Monoclinic Pb6S5Te from first principles

The starting structure is that of PbS (Fm-3m), with 1/6 of the S replaced by Te in one ordered arrangement.

Method
The geometry is from HSE06 (our DFT code, 420 eV cutoff) under symmetry constraints. Single-point runs followed with the hybrid HSEsol+SOC (our DFT code). Values from r2SCAN (our DFT code) follow a separate relaxation.

Computing times, on virtual CPUs of a shared AMD EPYC server
Method | k-points | One run
HSE06 (our DFT code) | 4×6×3 | 55 s on 4 CPUs
HSE06 (VASP) | 2×4×2 | not given
r2SCAN (our DFT code) | 4×6×3 | 71 s on 1 CPU
OFR2 (VASP) | 4×6×3 | not given
r2SCAN+rVV10 (our DFT code) | 4×6×3 | 43 s on 1 CPU
HSEsol+SOC (our DFT code) | 2×4×2 | 4.5 min on 4 CPUs
One run is the wall time to compute the 12-atom cell from scratch, at fixed geometry with those k-points, plus any analysis of its bands, orbitals and charges, which differs between methods. Semilocal runs correct the energies, forces and stresses of HSE06 (VASP) and HSEsol+SOC (our DFT code) for a coarse k-mesh, and a single run's time leaves them out.

The formation energy's elemental references include the S8 molecule. HSEsol is HSE06's screened hybrid on PBEsol in place of PBE.

Structure
The crystal is monoclinic (P2/m). Its primitive cell in POSCAR format:
Pb6S5Te
1.0
7.4192 0 -0.0046
0 4.2857 0
-0.0065 0 10.5087
S Te Pb
5 1 6
Direct
0.8331 0 0.3435
0 0.5 0
0.1669 0 0.6565
0.3331 0.5 0.3338
0.6669 0.5 0.6662
0.5 0 0
0.8466 0 0.8279
0 0.5 0.5
0.1534 0 0.1721
0.3226 0.5 0.8169
0.5 0 0.5
0.6774 0.5 0.1831

Properties
Method | Band gap (eV) | Formation energy (eV/atom) | Volume per atom (Å³)
HSE06 | 0.68 | −0.530 | 27.84
r2SCAN | 0.53 | −0.638 | 27.95
HSEsol+SOC | 0.06 | n/a | n/a

In HSE06 the gap is nearly direct; the valence edge is mainly S p, Pb s and Te p; the conduction edge is mainly Pb p and S s. Local-orbital LDA in the program CP2K disagrees on the volume per atom, giving 25.70 Å³.

Stability
The polar vibrations of monochalcogenides of Ge, Sn or Pb are sensitive to the pseudopotential, the basis and, with a narrow gap or none, the k-mesh. Under one functional, two programs can differ on them by tens of cm⁻¹, and even on whether the cell is stable, so a difference between methods needn't come from the functional. At 0 K, PBEsol in our DFT code finds no imaginary vibration at the zone centre, though the machine-learned potential MACE-MPA-0 finds it unstable, with imaginary vibration at the zone centre (down to 51i cm⁻¹).